Relaxed structures: NiCuAl

One point defect at a time was put into NiCuAl: Ni-on-Al antisite; Al-on-Ni antisite; N interstitial. The perfect cell has 27 atoms. Its lattice was held, and the atoms relaxed.

NiCuAl (P3m1), relaxed in r2SCAN (VASP):
{"group": "P3m1", "cell": {"a": 2.649, "c": 5.979}, "sites": [["Al", "1b", "1/3", "2/3", 0.323], ["Cu", "1c", "2/3", "1/3", 0.6705], ["Ni", "1a", 0, 0, 0.0066]]}

A neutral Ni-on-Al antisite in NiCuAl (P3m1), 27-atom cell, relaxed in r2SCAN (VASP):
{"group": "R3m", "cell": {"a": 7.946, "c": 17.938}, "sites": [["Al", "3a", 0, 0, 0.0018], ["Al", "3a", 0, 0, 0.6724], ["Al", "18c", 0.0091, 0.3423, 0.0036], ["Cu", "9b", 0.1088, 0.5544, 0.5542], ["Cu", "9b", 0.1107, 0.5553, 0.223], ["Cu", "9b", 0.1107, 0.5554, 0.8856], ["Ni", "3a", 0, 0, 0.3317], ["Ni", "9b", 0.2165, 0.1082, 0.4445], ["Ni", "9b", 0.2203, 0.4407, 0.443], ["Ni", "9b", 0.2215, 0.443, 0.7739]]}

A neutral Ni-on-Al antisite in NiCuAl (P3m1), 27-atom cell, relaxed in PBEsol (Quantum ESPRESSO):
{"group": "R3m", "cell": {"a": 7.931, "c": 17.866}, "sites": [["Al", "3a", 0, 0, 0.0016], ["Al", "3a", 0, 0, 0.6721], ["Al", "18c", 0.0093, 0.3425, 0.0034], ["Cu", "9b", 0.1088, 0.5544, 0.554], ["Cu", "9b", 0.1104, 0.5552, 0.223], ["Cu", "9b", 0.111, 0.222, 0.2189], ["Ni", "3a", 0, 0, 0.332], ["Ni", "9b", 0.2164, 0.1082, 0.4448], ["Ni", "9b", 0.2204, 0.4408, 0.4432], ["Ni", "9b", 0.2215, 0.443, 0.7741]]}

A neutral Al-on-Ni antisite in NiCuAl (P3m1), 27-atom cell, relaxed in r2SCAN (VASP):
{"group": "R3m", "cell": {"a": 7.946, "c": 17.938}, "sites": [["Al", "3a", 0, 0, 0.0081], ["Al", "9b", 0.1109, 0.5554, 0.555], ["Al", "9b", 0.111, 0.5555, 0.8938], ["Al", "9b", 0.1111, 0.2221, 0.5586], ["Cu", "9b", 0.2192, 0.4385, 0.7792], ["Cu", "9b", 0.2209, 0.4419, 0.4408], ["Cu", "9b", 0.2221, 0.111, 0.4433], ["Ni", "3a", 0, 0, 0.3319], ["Ni", "3a", 0, 0, 0.6638], ["Ni", "18c", 0.0007, 0.3283, 0.9974]]}

A neutral Al-on-Ni antisite in NiCuAl (P3m1), 27-atom cell, relaxed in PBEsol (Quantum ESPRESSO):
{"group": "R3m", "cell": {"a": 7.931, "c": 17.866}, "sites": [["Al", "3a", 0, 0, 0.0085], ["Al", "9b", 0.111, 0.5555, 0.5551], ["Al", "9b", 0.1111, 0.5555, 0.8932], ["Al", "9b", 0.1111, 0.2221, 0.5586], ["Cu", "9b", 0.2186, 0.4372, 0.779], ["Cu", "9b", 0.2209, 0.4417, 0.4409], ["Cu", "9b", 0.2218, 0.1109, 0.4431], ["Ni", "3a", 0, 0, 0.3318], ["Ni", "3a", 0, 0, 0.6643], ["Ni", "18c", 0.0009, 0.3294, 0.9976]]}

A neutral N interstitial in NiCuAl (P3m1), 27-atom cell, relaxed in r2SCAN (VASP):
{"group": "R3m", "cell": {"a": 7.946, "c": 17.938}, "sites": [["Al", "9b", 0.1037, 0.5519, 0.5631], ["Al", "9b", 0.1087, 0.2175, 0.5595], ["Al", "9b", 0.1106, 0.5553, 0.891], ["Cu", "9b", 0.2131, 0.4262, 0.4393], ["Cu", "9b", 0.2221, 0.1111, 0.4422], ["Cu", "9b", 0.2222, 0.1111, 0.1103], ["N", "3a", 0, 0, 0.8398], ["Ni", "3a", 0, 0, 0.0028], ["Ni", "3a", 0, 0, 0.3288], ["Ni", "3a", 0, 0, 0.6647], ["Ni", "18c", 0.003, 0.3341, 0.6636]]}

A neutral N interstitial in NiCuAl (P3m1), 27-atom cell, relaxed in PBEsol (Quantum ESPRESSO):
{"group": "R3m", "cell": {"a": 7.931, "c": 17.866}, "sites": [["Al", "9b", 0.103, 0.5515, 0.563], ["Al", "9b", 0.1089, 0.2178, 0.5594], ["Al", "9b", 0.1107, 0.5553, 0.8909], ["Cu", "9b", 0.2134, 0.4268, 0.4396], ["Cu", "9b", 0.2221, 0.111, 0.4422], ["Cu", "9b", 0.2221, 0.1111, 0.1102], ["N", "3a", 0, 0, 0.8384], ["Ni", "3a", 0, 0, 0.0024], ["Ni", "3a", 0, 0, 0.3292], ["Ni", "3a", 0, 0, 0.6651], ["Ni", "18c", 0.0029, 0.334, 0.6639]]}
